Relaxed structures: PbCdSe2

In PbCdSe2, every Cd atom was replaced by Mg or Zn. Each began in the structure of PbCdSe2, and the atoms and the lattice relaxed within its symmetry.

PbCdSe2 (P3m1), unstable to distortion according to a learned potential, relaxed in PBE:
{"group": "P3m1", "cell": {"a": 4.422, "c": 8.203}, "sites": [["Cd", "1b", "1/3", "2/3", 0.0025], ["Pb", "1c", "2/3", "1/3", 0.5071], ["Se", "1b", "1/3", "2/3", 0.3383], ["Se", "1c", "2/3", "1/3", 0.9021]]}

PbMgSe2 (P3m1), unstable to distortion according to a learned potential, relaxed in PBE:
{"group": "P3m1", "cell": {"a": 4.332, "c": 8.125}, "sites": [["Mg", "1b", "1/3", "2/3", 0.0009], ["Pb", "1c", "2/3", "1/3", 0.5083], ["Se", "1b", "1/3", "2/3", 0.3304], ["Se", "1c", "2/3", "1/3", 0.9104]]}

PbMgSe2 (P3m1), held on the lattice of PbCdSe2, relaxed in PBE:
{"group": "P3m1", "cell": {"a": 4.422, "c": 8.203}, "sites": [["Mg", "1b", "1/3", "2/3", 0.0006], ["Pb", "1c", "2/3", "1/3", 0.5043], ["Se", "1b", "1/3", "2/3", 0.3324], ["Se", "1c", "2/3", "1/3", 0.9127]]}
